Relaxed structures from a DFT study of interstitial H in GeSe2 (I-42d)

They can include metastable forms and reference structures, such as a clean host or a free molecule. Learned potentials proposed many of the starting structures, and made any amorphous part.

A periodic cell (Ge16HSe32, charge +1), relaxed in r2SCAN+rVV10:
49
Lattice="-11.5864 0 0 0 -11.5864 0 -5.7932 -5.7932 9.6418" pbc="T T T"
Ge -5.772 -11.574 0.009
Ge -5.768 -5.814 0.012
H -9.994 -9.121 0.204
Se -4.328 -10.138 1.216
Se -1.454 -7.279 1.173
Se -7.212 -7.242 1.235
Se -10.141 -4.371 1.185
Se -4.335 -4.352 1.196
Se -7.215 -1.46 1.177
Se -1.44 -1.431 1.205
Se -10.168 -10.166 1.254
Ge -5.773 -8.701 2.424
Ge -11.587 -2.927 2.387
Ge -5.776 -2.899 2.39
Ge -11.651 -8.601 2.528
Se -4.321 -13.058 3.602
Se -10.175 -13.046 3.592
Se -7.216 -10.141 3.636
Se -4.314 -7.275 3.639
Se -10.075 -7.229 3.602
Se -13.036 -4.365 3.58
Se -7.244 -4.316 3.595
Se -13.005 -10.151 3.659
Ge -8.682 -14.457 4.795
Ge -8.66 -8.702 4.842
Ge -2.882 -2.92 4.799
Ge -14.485 -8.715 4.865
Se -13.016 -13.081 6.018
Se -7.248 -13.016 5.999
Se -4.325 -10.201 6.032
Se -10.129 -10.123 6.037
Se -7.231 -7.217 6.004
Se -4.323 -4.37 6.005
Se -10.136 -4.317 6
Se -13.012 -7.288 6.053
Ge -14.45 -11.644 7.226
Ge -8.693 -11.591 7.224
Ge -14.444 -5.794 7.203
Ge -8.697 -5.774 7.179
Se -13.033 -15.939 8.444
Se -7.207 -15.936 8.388
Se -16.02 -13.061 8.358
Se -10.127 -13.041 8.427
Se -7.251 -10.147 8.435
Se -15.863 -7.265 8.428
Se -10.112 -7.201 8.425
Se -13.049 -10.199 8.459
Ge -5.834 -5.887 9.519
Ge -5.808 -11.588 9.628

A periodic cell (Ge16HSe32, charge -1), relaxed in r2SCAN+rVV10:
49
Lattice="-11.5864 0 0 0 -11.5864 0 -5.7932 -5.7932 9.6418" pbc="T T T"
Ge -11.435 -11.478 0.385
Se -9.842 -9.698 1.03
Se -7.311 -7.315 1.117
Se -1.774 -1.776 1.131
Se -4.384 -10.16 1.202
Se -1.382 -7.2 1.188
Se -4.41 -4.403 1.198
Se -10.217 -4.338 1.166
H -2.725 -2.971 1.218
Se -7.241 -1.47 1.178
Ge -11.401 -8.577 2.347
Ge -5.827 -8.687 2.375
Ge -11.776 -3.01 2.386
Ge -5.824 -2.916 2.407
Se -12.913 -10.103 3.421
Se -10.269 -13.099 3.478
Se -4.304 -7.247 3.493
Se -7.307 -4.361 3.553
Se -4.415 -13.103 3.688
Se -7.225 -10.085 3.676
Se -10.128 -7.133 3.735
Se -13.04 -4.462 3.769
Ge -2.811 -8.698 4.658
Ge -8.782 -2.91 4.736
Ge -8.671 -8.617 4.864
Ge -2.931 -2.964 4.854
Se -7.334 -13.001 5.868
Se -4.287 -10.098 5.863
Se -13.028 -7.276 5.942
Se -13.059 -13.029 5.962
Se -10.153 -10.097 5.999
Se -7.206 -7.237 6.103
Se -10.095 -4.367 6.064
Se -4.363 -4.368 6.092
Ge -14.484 -11.539 7.125
Ge -8.746 -11.607 7.159
Ge -14.513 -5.887 7.229
Ge -8.564 -5.699 7.322
Se -12.992 -15.998 8.329
Se -15.941 -12.983 8.29
Se -7.231 -10.18 8.288
Se -10.15 -13.044 8.412
Se -13.055 -10.136 8.392
Se -10.093 -7.202 8.411
Se -7.111 -15.9 8.491
Se -15.889 -7.174 8.566
Ge -5.796 -11.582 9.549
Ge -11.656 -11.628 9.595
Ge -11.588 -5.815 9.612

A periodic cell (Ge16HSe32, atomic moments summing to 0.6 μB), relaxed in r2SCAN+rVV10:
49
Lattice="-11.5864 0 0 0 -11.5864 0 -5.7932 -5.7932 9.6418" pbc="T T T"
Ge -11.504 -11.451 0.066
H -2.478 -2.839 0.932
Se -9.975 -9.871 1.077
Se -4.361 -10.156 1.201
Se -7.25 -7.271 1.161
Se -1.431 -7.205 1.173
Se -4.388 -4.398 1.232
Se -10.208 -4.324 1.156
Se -7.239 -1.469 1.193
Se -1.688 -1.616 1.323
Ge -11.498 -8.605 2.347
Ge -5.792 -8.683 2.388
Ge -5.826 -2.922 2.419
Ge -11.697 -3.024 2.456
Se -10.237 -13.082 3.532
Se -12.938 -10.113 3.497
Se -7.23 -10.092 3.633
Se -4.299 -7.258 3.557
Se -10.13 -7.17 3.645
Se -7.308 -4.362 3.575
Se -4.421 -13.096 3.694
Se -13.067 -4.455 3.738
Ge -14.425 -8.715 4.731
Ge -8.689 -8.64 4.816
Ge -8.751 -2.904 4.769
Ge -2.931 -2.948 4.86
Se -7.308 -13.011 5.923
Se -4.302 -10.135 5.925
Se -13.051 -13.052 5.997
Se -10.157 -10.108 5.974
Se -13.018 -7.301 6.002
Se -7.236 -7.23 6.044
Se -10.143 -4.342 6.036
Se -4.355 -4.39 6.066
Ge -14.475 -11.569 7.172
Ge -8.732 -11.577 7.16
Ge -14.488 -5.868 7.217
Ge -8.649 -5.742 7.242
Se -7.209 -10.16 8.3
Se -13.015 -15.994 8.383
Se -7.219 -15.87 8.409
Se -15.928 -13.009 8.361
Se -10.132 -13.02 8.411
Se -13.043 -10.14 8.41
Se -10.099 -7.215 8.43
Se -15.94 -7.219 8.472
Ge -11.615 -11.606 9.603
Ge -5.805 -11.589 9.567
Ge -11.586 -5.813 9.638

A periodic cell (Ge16HSe32, charge +1), relaxed in r2SCAN+rVV10:
49
Lattice="-11.5864 0 0 0 -11.5864 0 -5.7932 -5.7932 9.6418" pbc="T T T"
Se -10.207 -9.97 0.981
Se -4.343 -10.143 1.196
Se -7.208 -7.232 1.18
Se -1.415 -7.234 1.152
Se -10.118 -4.345 1.208
Se -4.344 -4.345 1.202
Se -7.204 -1.469 1.182
Se -1.417 -1.423 1.241
H -9.688 -10.913 2.049
Ge -5.769 -8.672 2.389
Ge -11.561 -2.911 2.422
Ge -5.775 -2.901 2.417
Ge -11.617 -8.552 2.508
Se -10.155 -13.03 3.641
Se -4.327 -13.035 3.606
Se -12.961 -10.128 3.617
Se -7.187 -10.122 3.627
Se -10.037 -7.202 3.598
Se -4.288 -7.239 3.568
Se -13.018 -4.34 3.612
Se -7.224 -4.336 3.626
Ge -8.649 -14.457 4.817
Ge -8.638 -8.692 4.833
Ge -2.885 -8.689 4.799
Ge -14.473 -2.893 4.809
Se -13.025 -13.048 6.019
Se -7.223 -13.006 6.022
Se -4.307 -10.16 5.977
Se -10.099 -10.125 6.015
Se -13.014 -7.279 6.026
Se -7.227 -7.206 6.014
Se -4.309 -4.369 6.009
Se -10.122 -4.301 6.012
Ge -14.444 -11.574 7.212
Ge -8.669 -11.571 7.237
Ge -14.437 -5.795 7.202
Ge -8.705 -5.778 7.194
Se -13.001 -15.943 8.416
Se -7.217 -15.933 8.381
Se -15.949 -12.991 8.383
Se -10.106 -13.02 8.434
Se -13.004 -10.125 8.406
Se -7.234 -10.101 8.427
Se -15.85 -7.273 8.443
Se -10.099 -7.233 8.431
Ge -5.851 -5.904 9.497
Ge -11.568 -11.572 9.618
Ge -5.773 -11.534 9.607
Ge -11.563 -5.803 9.631

A periodic cell (Ge16HSe32, atomic moments summing to 0.6 μB), relaxed in r2SCAN+rVV10:
49
Lattice="-11.5864 0 0 0 -11.5864 0 -5.7932 -5.7932 9.6418" pbc="T T T"
Ge -11.569 -11.595 0.034
Ge -5.827 -11.587 0.073
Ge -5.914 -5.885 0.076
Ge -11.38 -5.707 0.106
Se -1.383 -7.144 1.141
Se -10.14 -10.133 1.222
Se -4.397 -4.432 1.206
Se -7.25 -1.492 1.237
Se -4.421 -10.146 1.314
Se -1.394 -1.464 1.303
Se -7.351 -7.237 1.383
Se -9.995 -4.326 1.434
Ge -11.578 -8.641 2.392
Ge -5.785 -2.929 2.434
Ge -5.871 -8.698 2.511
Ge -11.518 -2.895 2.548
Se -13.053 -10.083 3.531
Se -4.341 -13.062 3.61
Se -10.113 -13.003 3.729
Se -7.277 -10.153 3.743
Se -10.156 -7.253 3.674
Se -4.384 -7.241 3.663
Se -13.03 -4.357 3.656
Se -7.191 -4.307 3.741
Ge -14.464 -8.662 4.799
Ge -2.908 -2.912 4.836
Ge -8.637 -14.42 4.946
Ge -8.78 -8.737 4.919
Se -4.253 -10.248 5.885
Se -13.017 -13.086 6.026
Se -10.106 -4.35 6.05
Se -10.239 -10.145 6.095
Se -13.042 -7.271 6.078
Se -7.31 -7.261 6.084
Se -4.335 -4.351 6.067
Se -7.327 -12.977 6.241
Ge -14.424 -11.602 7.215
Ge -14.473 -5.789 7.269
Ge -8.71 -5.787 7.303
Ge -8.87 -11.579 7.515
Se -6.68 -9.956 8.257
Se -13.028 -15.938 8.475
Se -7.25 -15.949 8.516
Se -10.441 -13.189 8.46
Se -15.891 -12.996 8.456
Se -13.085 -10.161 8.505
Se -15.912 -7.24 8.47
Se -10.145 -7.223 8.522
H -7.247 -9.133 9.377

A periodic cell (Ge16HSe32, atomic moments summing to 0.6 μB), relaxed in r2SCAN+rVV10:
49
Lattice="-11.5864 0 0 0 -11.5864 0 -5.7932 -5.7932 9.6418" pbc="T T T"
Ge -11.644 -0.127 0.109
Se -9.925 -9.734 1.07
Se -1.639 -1.734 1.078
Se -4.366 -10.188 1.206
Se -7.231 -7.276 1.174
Se -1.407 -7.267 1.165
Se -10.178 -4.401 1.191
Se -4.338 -4.356 1.159
Se -7.226 -1.49 1.159
H -9.648 -10.74 2.134
Ge -11.709 -2.99 2.348
Ge -5.792 -8.712 2.391
Ge -5.79 -2.934 2.377
Ge -11.51 -8.545 2.468
Se -10.242 -13.096 3.523
Se -12.932 -10.136 3.505
Se -7.282 -4.365 3.539
Se -4.363 -13.107 3.631
Se -4.294 -7.293 3.561
Se -7.213 -10.113 3.675
Se -13.041 -4.44 3.667
Se -10.125 -7.151 3.766
Ge -8.722 -2.905 4.732
Ge -14.427 -8.741 4.755
Ge -2.915 -2.978 4.817
Ge -8.668 -8.666 4.874
Se -7.274 -13.048 5.914
Se -4.285 -10.201 5.928
Se -13.037 -13.106 5.995
Se -10.136 -10.151 6.006
Se -13.031 -7.295 5.997
Se -4.359 -4.403 6.035
Se -10.13 -4.328 6
Se -7.219 -7.235 6.061
Ge -14.454 -11.636 7.18
Ge -8.708 -11.645 7.17
Ge -14.524 -5.893 7.217
Ge -8.657 -5.74 7.22
Se -16.001 -13.041 8.313
Se -13.041 -16.009 8.369
Se -10.129 -13.075 8.414
Se -13.044 -10.2 8.419
Se -7.263 -10.192 8.351
Se -15.936 -7.318 8.426
Se -10.122 -7.212 8.375
Se -7.208 -15.963 8.457
Ge -11.569 -11.623 9.622
Ge -5.802 -11.591 9.575
Ge -11.588 -5.821 9.61

A periodic cell (Ge16HSe32, charge -1), relaxed in r2SCAN+rVV10:
49
Lattice="-11.5864 0 0 0 -11.5864 0 -5.7932 -5.7932 9.6418" pbc="T T T"
Ge -11.34 -5.595 0.058
Se -4.391 -4.452 1.014
Se -10.103 -10.11 1.149
Se -1.331 -7.094 1.077
Se -7.249 -1.479 1.087
Se -4.436 -10.13 1.26
Se -1.331 -1.419 1.316
Se -7.378 -7.191 1.407
Se -9.941 -4.338 1.503
Ge -11.543 -8.612 2.333
Ge -5.778 -2.947 2.266
Ge -5.901 -8.703 2.469
Ge -11.46 -2.864 2.551
Se -4.359 -13.056 3.441
Se -13.05 -10.062 3.43
Se -4.393 -7.239 3.594
Se -13.032 -4.325 3.585
Se -7.177 -4.257 3.632
Se -7.258 -10.176 3.726
Se -10.118 -7.284 3.68
Se -10.108 -12.954 3.769
Ge -2.868 -8.651 4.717
Ge -2.96 -2.891 4.723
Ge -8.558 -14.345 4.938
Ge -8.792 -8.808 4.946
Se -4.245 -10.283 5.743
Se -13.058 -13.103 5.93
Se -10.039 -4.345 5.949
Se -13.051 -7.261 6.012
Se -7.286 -7.262 6.009
Se -4.359 -4.338 5.974
Se -10.166 -10.233 6.142
Se -7.305 -12.996 6.328
Ge -14.434 -11.596 7.133
Ge -8.665 -5.774 7.23
Ge -14.468 -5.742 7.197
Ge -8.817 -11.615 7.814
Se -6.477 -9.782 8.199
Se -12.967 -15.869 8.319
Se -10.646 -13.305 8.278
Se -15.891 -12.943 8.422
Se -13.106 -10.176 8.442
Se -15.906 -7.229 8.373
Se -10.122 -7.195 8.439
Se -7.222 -15.94 8.471
H -7.141 -9.034 9.319
Ge -11.611 -17.337 9.603
Ge -11.737 -11.76 9.606
Ge -17.33 -5.796 9.627

A periodic cell (Ge16HSe32, charge -1), relaxed in r2SCAN+rVV10:
49
Lattice="-11.5864 0 0 0 -11.5864 0 -5.7932 -5.7932 9.6418" pbc="T T T"
Ge -5.713 -5.746 0.112
Ge -5.965 -0.143 0.131
Se -1.376 -1.663 0.887
Se -10.175 -4.442 1.098
Se -10.206 -10.18 1.224
Se -4.44 -10.206 1.196
Se -7.21 -7.298 1.157
Se -1.501 -7.264 1.208
Se -7.339 -1.576 1.318
Se -4.48 -4.347 1.47
Ge -11.567 -2.963 2.313
Ge -11.63 -8.686 2.435
Ge -5.825 -8.726 2.431
H -2.905 -12.825 2.466
Ge -5.976 -2.981 2.965
Se -10.117 -7.224 3.539
Se -7.782 -4.668 3.467
Se -10.242 -13.125 3.619
Se -3.85 -12.571 3.623
Se -13.091 -10.173 3.585
Se -7.29 -10.139 3.643
Se -13.081 -4.265 3.581
Se -4.384 -7.295 3.659
Ge -8.76 -8.691 4.822
Ge -2.928 -8.741 4.845
Ge -8.874 -3.122 4.792
Ge -14.329 -14.3 4.872
Se -7.331 -13.19 5.841
Se -4.301 -4.228 5.881
Se -10.192 -10.207 5.954
Se -13.05 -7.246 5.963
Se -7.363 -7.281 6.115
Se -4.304 -10.142 6.175
Se -10.323 -4.336 6.227
Se -12.887 -13.094 6.315
Ge -8.722 -11.698 7.097
Ge -14.489 -5.734 7.13
Ge -14.41 -11.598 7.337
Ge -8.839 -5.839 7.29
Se -16.007 -7.158 8.25
Se -7.284 -10.24 8.276
Se -7.349 -15.948 8.424
Se -15.951 -13.054 8.429
Se -10.111 -13.024 8.449
Se -13.071 -15.998 8.489
Se -13.026 -10.142 8.566
Se -10.216 -7.29 8.551
Ge -5.811 -5.755 9.55
Ge -5.881 -11.64 9.575

A periodic cell (Ge16HSe32, charge -1), relaxed in r2SCAN+rVV10:
49
Lattice="-11.5864 0 0 0 -11.5864 0 -5.7932 -5.7932 9.6418" pbc="T T T"
Ge -11.731 -11.644 0.548
Se -9.763 -9.454 0.897
Se -1.773 -1.951 1.03
Se -7.248 -7.286 1.11
Se -1.368 -7.254 1.133
Se -4.291 -4.314 1.123
Se -4.389 -10.208 1.211
Se -10.219 -4.429 1.217
Se -7.225 -1.515 1.189
H -9.237 -10.359 1.97
Ge -5.819 -8.711 2.367
Ge -11.395 -8.519 2.376
Ge -11.806 -3.041 2.361
Ge -5.773 -2.962 2.389
Se -12.87 -10.142 3.335
Se -10.262 -13.141 3.473
Se -4.292 -7.294 3.5
Se -7.286 -4.413 3.503
Se -4.379 -13.158 3.701
Se -7.217 -10.098 3.707
Se -10.172 -7.132 3.848
Se -13.028 -4.508 3.782
Ge -14.364 -8.743 4.654
Ge -8.763 -2.958 4.686
Ge -8.676 -8.64 4.903
Ge -2.934 -3.043 4.883
Se -7.306 -13.08 5.836
Se -4.237 -10.177 5.837
Se -13.041 -13.13 6.007
Se -10.146 -10.165 5.985
Se -13.096 -7.302 6.018
Se -10.114 -4.38 6.02
Se -7.205 -7.252 6.113
Se -4.407 -4.41 6.132
Ge -8.721 -11.687 7.123
Ge -14.43 -11.593 7.137
Ge -14.638 -5.969 7.328
Ge -8.617 -5.731 7.294
Se -16.051 -12.962 8.187
Se -13.041 -16.074 8.35
Se -7.301 -10.195 8.279
Se -10.13 -13.086 8.41
Se -13.033 -10.183 8.417
Se -10.132 -7.238 8.363
Se -7.235 -15.985 8.587
Se -16.03 -7.259 8.638
Ge -5.819 -11.551 9.525
Ge -11.544 -11.608 9.63
Ge -11.593 -5.862 9.614

A periodic cell (Ge32HSe64, charge +1), relaxed in r2SCAN+rVV10:
97
Lattice="0 -11.5864 -9.6418 -11.5864 0 -9.6418 11.5864 0 -9.6418" pbc="T T T"
Se -1.448 -10.121 -25.26
Ge -2.931 -8.68 -24.062
Ge 2.918 -8.692 -24.072
Se -4.353 -10.156 -22.89
Se 1.463 -10.131 -22.885
Se -1.473 -7.249 -22.871
Ge -2.905 -5.783 -21.677
Ge 2.901 -5.786 -21.683
Se -7.276 -10.155 -20.459
Se -1.46 -10.152 -20.478
Se 4.347 -10.148 -20.487
Se -4.352 -7.236 -20.488
Se 1.455 -7.232 -20.487
Se -1.44 -4.35 -20.488
Ge -5.79 -5.795 -19.281
Ge 0 -5.799 -19.286
Ge 5.795 -5.794 -19.277
Se -4.357 -10.137 -18.074
Se 1.436 -10.14 -18.081
Se 7.233 -10.135 -18.083
Se -7.23 -7.234 -18.064
Se -1.434 -7.239 -18.072
Se 4.356 -7.239 -18.072
Se -4.352 -4.344 -18.087
Se 1.438 -4.33 -18.095
Se -10.178 -10.185 -17.997
Se -1.431 -1.416 -18.039
Ge -5.793 -8.691 -16.867
Ge 0.002 -8.694 -16.869
Ge 5.792 -8.693 -16.874
Ge -0.003 -2.926 -16.859
Ge 5.795 -2.905 -16.861
Ge 11.511 -8.586 -16.749
Se -7.248 -10.128 -15.662
Se -1.451 -10.13 -15.665
Se 4.351 -10.139 -15.671
Se 1.446 -7.255 -15.657
Se 7.243 -7.253 -15.668
Se -10.093 -7.219 -15.662
Se -4.355 -7.246 -15.663
Se -7.233 -4.332 -15.675
Se -1.472 -4.348 -15.674
Se 4.332 -4.34 -15.672
Se -4.336 -1.455 -15.685
Se 1.409 -1.474 -15.631
Ge -2.896 -8.683 -14.467
Ge 2.904 -8.697 -14.473
Ge -2.905 -2.896 -14.462
Ge 2.912 -2.896 -14.451
Ge 8.686 -2.907 -14.464
Se 1.464 -10.15 -13.263
Se -7.239 -7.221 -13.257
Se -1.462 -7.233 -13.26
Se 1.47 -4.351 -13.251
Se -10.119 -4.337 -13.253
Se -4.346 -4.337 -13.253
Se 7.248 -4.345 -13.251
Se -7.232 -1.46 -13.259
Se -1.47 -1.445 -13.257
Se 4.341 -1.44 -13.256
Se -4.339 -10.115 -13.243
Se 4.349 -7.27 -13.247
Ge -2.906 -5.79 -12.055
Ge 2.92 -5.804 -12.064
Ge -2.906 -0.008 -12.035
Ge 2.9 -0.006 -12.04
Se -1.428 -10.155 -10.877
Se 1.355 -7.212 -10.925
Se -10.093 -1.49 -10.855
Se 1.442 -1.442 -10.851
Se -4.341 -7.231 -10.843
Se 4.324 -4.364 -10.826
Se -7.236 -4.349 -10.839
Se -1.475 -4.338 -10.836
Se -4.368 -1.442 -10.841
Se 7.254 -1.438 -10.846
Ge 11.54 -0.103 -9.755
Ge -0.02 -5.761 -9.637
Ge -5.799 -0.002 -9.621
Ge -0.002 -0.003 -9.64
Ge 5.798 0 -9.646
H 1.608 -9.152 -9.431
Se -1.458 -7.273 -8.474
Se 1.438 -4.361 -8.419
Se -4.355 -4.349 -8.427
Se -7.231 -1.453 -8.417
Se -1.438 -1.454 -8.434
Se 4.357 -1.447 -8.447
Ge -0.003 -2.895 -7.223
Ge 5.797 -2.893 -7.242
Se -1.44 -4.34 -6.016
Se -4.345 -1.463 -6.02
Se 1.455 -1.459 -6.029
Ge 2.905 -2.897 -4.827
Se -1.46 -1.442 -3.634
Ge -2.911 -0.008 -2.437
Ge 2.915 -0.008 -2.433

A periodic cell (Ge32HSe64, charge -1), relaxed in r2SCAN+rVV10:
97
Lattice="0 -11.5864 -9.6418 -11.5864 0 -9.6418 11.5864 0 -9.6418" pbc="T T T"
Ge 0.183 -11.502 -28.518
Se -1.281 -10.129 -25.475
Ge -2.777 -8.757 -24.234
Se -4.254 -10.166 -23.025
Se -1.436 -7.276 -22.958
Se 1.475 -10.107 -22.9
Ge 2.893 -11.579 -21.715
Ge 2.909 -5.77 -21.646
Se -7.146 -10.116 -20.614
Se -4.394 -7.285 -20.555
Se -1.472 -4.446 -20.569
Se -1.434 -10.16 -20.525
Se 4.351 -10.183 -20.472
Se 1.463 -7.253 -20.496
Ge -5.771 -11.534 -19.32
Ge -0.037 -5.856 -19.312
Se -9.84 -9.685 -18.279
Se -1.757 -1.794 -18.16
Se 7.252 -10.179 -18.098
Se -4.345 -10.111 -18.072
Se 1.428 -10.144 -18.094
Se -7.297 -7.314 -18.134
Se -1.48 -7.301 -18.115
Se 4.38 -7.24 -18.06
Se -4.388 -4.448 -18.065
Se 1.34 -4.382 -18.085
H -2.715 -2.979 -18.054
Ge -5.806 -8.678 -16.874
Ge -0.028 -8.715 -16.883
Ge 5.819 -8.721 -16.9
Ge -11.377 -8.585 -16.915
Ge -5.811 -2.961 -16.864
Ge -0.186 -3.006 -16.889
Se 1.304 -1.436 -15.874
Se -1.457 -10.144 -15.651
Se 4.355 -10.132 -15.685
Se -4.34 -7.26 -15.66
Se 1.441 -7.265 -15.721
Se 7.317 -7.304 -15.733
Se -7.286 -4.382 -15.68
Se 4.305 -4.254 -15.746
Se -7.193 -10.094 -15.584
Se -4.409 -1.536 -15.6
Se -10.114 -7.145 -15.509
Se -1.458 -4.46 -15.514
Ge 2.807 -2.806 -14.608
Ge 2.892 -8.69 -14.495
Ge -2.92 -8.722 -14.433
Ge -8.647 -8.635 -14.412
Ge -2.931 -2.968 -14.421
Ge -8.665 -2.89 -14.449
Se 4.34 -7.183 -13.37
Se 1.441 -4.282 -13.358
Se 4.277 -1.417 -13.366
Se 7.261 -4.37 -13.324
Se -1.461 -1.484 -13.293
Se -7.221 -1.403 -13.328
Se -4.285 -10.207 -13.209
Se 1.478 -10.099 -13.237
Se -1.471 -7.274 -13.239
Se -7.21 -7.227 -13.159
Se -4.366 -4.37 -13.166
Se -10.104 -4.294 -13.191
Ge 2.913 -5.713 -12.171
Ge 8.656 -5.87 -12.127
Ge -8.675 -0.007 -12.052
Ge -2.873 -0.013 -12.096
Ge -2.887 -5.823 -12.017
Ge -2.762 -11.547 -11.939
Se 1.488 -7.151 -10.956
Se -1.436 -4.342 -10.873
Se 4.376 -4.342 -10.906
Se -4.323 -1.415 -10.855
Se 1.452 -1.444 -10.879
Se 7.252 -1.447 -10.894
Se -1.321 -10.16 -10.762
Se -4.313 -7.238 -10.766
Se -7.264 -4.332 -10.761
Se -10.052 -1.329 -10.746
Ge 5.738 -5.856 -9.684
Ge 0.056 -5.745 -9.681
Ge 0.005 -0.011 -9.664
Ge -5.775 -5.774 -9.61
Ge 5.813 -0.048 -9.649
Se 1.485 -4.289 -8.478
Se -7.201 -1.391 -8.457
Se -1.33 -7.157 -8.399
Se -4.335 -4.32 -8.413
Se -1.425 -1.452 -8.447
Se 4.368 -1.491 -8.44
Ge 0.027 -2.89 -7.238
Ge -5.763 -2.834 -7.242
Se -1.435 -4.315 -6.037
Se 1.464 -1.458 -6.018
Se -4.316 -1.43 -5.992
Ge -2.853 -2.871 -4.793
Se -1.406 -1.481 -3.541

A periodic cell (Ge32HSe64, atomic moments summing to 0.6 μB), relaxed in r2SCAN+rVV10:
97
Lattice="0 -11.5864 -9.6418 -11.5864 0 -9.6418 11.5864 0 -9.6418" pbc="T T T"
Se -1.325 -10.101 -25.403
Ge -2.844 -8.729 -24.159
Se -4.302 -10.164 -22.971
Se 1.473 -10.1 -22.891
Se -1.451 -7.268 -22.923
Ge 2.891 -11.577 -21.696
Ge 2.906 -5.755 -21.648
Se -7.246 -10.154 -20.528
Se 4.337 -10.156 -20.472
Se -1.455 -10.147 -20.495
Se -4.368 -7.244 -20.515
Se 1.457 -7.226 -20.49
Se -1.467 -4.395 -20.537
Ge -5.798 -11.561 -19.29
Ge -0.002 -11.579 -19.285
Ge -0.025 -5.816 -19.298
Ge 5.8 -5.784 -19.255
Ge -0.055 -0.116 -19.154
Se -9.933 -9.668 -18.21
Se -1.625 -1.712 -18.183
Se 7.235 -10.153 -18.088
Se -4.37 -10.116 -18.073
Se 1.433 -10.131 -18.082
Se -1.463 -7.264 -18.097
Se -7.248 -7.226 -18.107
Se 4.36 -7.235 -18.058
Se 1.389 -4.385 -18.058
Se -4.338 -4.325 -18.113
H -9.609 -10.654 -17.148
Ge -5.805 -8.653 -16.881
Ge -0.014 -8.69 -16.877
Ge 5.794 -8.71 -16.881
Ge -0.121 -2.97 -16.899
Ge -5.793 -2.913 -16.883
Se -1.463 -10.117 -15.664
Se 4.344 -10.136 -15.667
Se 1.442 -7.26 -15.673
Se 7.283 -7.288 -15.704
Se -4.347 -7.224 -15.681
Se -7.258 -4.346 -15.689
Se 4.293 -4.293 -15.709
Se 1.319 -1.46 -15.726
Se -7.226 -10.066 -15.604
Se -1.467 -4.403 -15.577
Se -4.378 -1.482 -15.637
Se -10.126 -7.097 -15.47
Ge -2.922 -8.683 -14.464
Ge 2.885 -8.703 -14.465
Ge -8.665 -2.884 -14.461
Ge 2.844 -2.844 -14.522
Ge -8.655 -8.615 -14.386
Ge -2.925 -2.924 -14.445
Se -4.353 -10.139 -13.27
Se 4.336 -7.235 -13.294
Se 7.243 -4.366 -13.301
Se 1.451 -4.32 -13.297
Se -1.473 -1.455 -13.275
Se -7.24 -1.415 -13.28
Se 4.301 -1.419 -13.318
Se 1.447 -10.125 -13.23
Se -1.48 -7.257 -13.239
Se -7.208 -7.199 -13.172
Se -10.105 -4.305 -13.226
Se -4.366 -4.345 -13.211
Ge -2.893 -11.572 -12.056
Ge 2.918 -5.757 -12.106
Ge 8.67 -5.827 -12.096
Ge -2.892 -0.004 -12.061
Ge -2.907 -5.794 -12.038
Ge -8.725 -0.037 -12.042
Se 1.39 -7.16 -10.945
Se -1.481 -4.315 -10.853
Se 4.344 -4.338 -10.861
Se -10.142 -1.485 -10.859
Se 1.435 -1.429 -10.866
Se 7.215 -1.441 -10.9
Se -1.443 -10.207 -10.817
Se -4.315 -7.227 -10.785
Se -7.25 -4.327 -10.777
Se -4.351 -1.42 -10.843
Ge 5.799 -5.782 -9.656
Ge 0.011 -5.713 -9.668
Ge 5.798 -0.018 -9.649
Se -1.382 -7.196 -8.445
Se -4.357 -4.326 -8.414
Se 1.463 -4.309 -8.448
Se 4.357 -1.456 -8.439
Se -7.238 -1.423 -8.447
Se -1.438 -1.442 -8.437
Ge -5.801 -2.87 -7.233
Ge 0.01 -2.879 -7.229
Ge 0.089 -8.494 -7.145
Se -1.444 -4.321 -6.039
Se 1.456 -1.452 -6.017
Se -4.35 -1.445 -6.021
Ge -2.898 -2.891 -4.826
Se -1.465 -1.456 -3.612

A periodic cell (Ge16HSe32, atomic moments summing to 0.6 μB), relaxed in r2SCAN+rVV10:
49
Lattice="-11.5864 0 0 0 -11.5864 0 -5.7932 -5.7932 9.6418" pbc="T T T"
Ge -5.8 -5.83 0.018
Ge -11.572 -5.939 0.212
Se -9.951 -3.776 0.987
Se -10.168 -10.181 1.24
Se -4.369 -10.129 1.206
Se -1.604 -7.512 1.159
Se -7.242 -7.263 1.232
Se -4.388 -4.374 1.242
Se -7.258 -1.446 1.181
Se -1.401 -1.416 1.185
H -9.196 -4.463 2.083
Ge -11.689 -8.784 2.43
Ge -5.812 -8.719 2.445
Ge -5.818 -2.884 2.401
Ge -11.5 -2.697 2.481
Se -12.927 -4.3 3.501
Se -4.323 -13.042 3.564
Se -7.285 -10.16 3.617
Se -10.219 -7.297 3.58
Se -13.033 -10.23 3.739
Se -4.362 -7.305 3.669
Se -7.257 -4.287 3.693
Se -10.136 -12.897 3.818
Ge -14.427 -2.9 4.736
Ge -8.729 -8.698 4.806
Ge -8.697 -14.42 4.924
Ge -14.503 -8.758 4.866
Se -4.29 -4.35 5.899
Se -13.04 -13.054 6.004
Se -13.045 -7.274 6.021
Se -7.278 -7.249 5.979
Se -10.149 -4.349 6.032
Se -7.219 -13.021 6.112
Se -4.367 -10.177 6.091
Se -10.113 -10.123 6.106
Ge -14.461 -5.771 7.168
Ge -8.712 -5.825 7.212
Ge -14.533 -11.682 7.258
Ge -8.632 -11.534 7.316
Se -16.037 -7.155 8.259
Se -13.057 -15.934 8.434
Se -7.296 -15.93 8.394
Se -10.115 -13.016 8.443
Se -13.052 -10.221 8.428
Se -10.152 -7.246 8.447
Se -15.922 -13.127 8.464
Se -7.172 -10.194 8.569
Ge -11.595 -17.373 9.637
Ge -5.805 -17.323 9.59
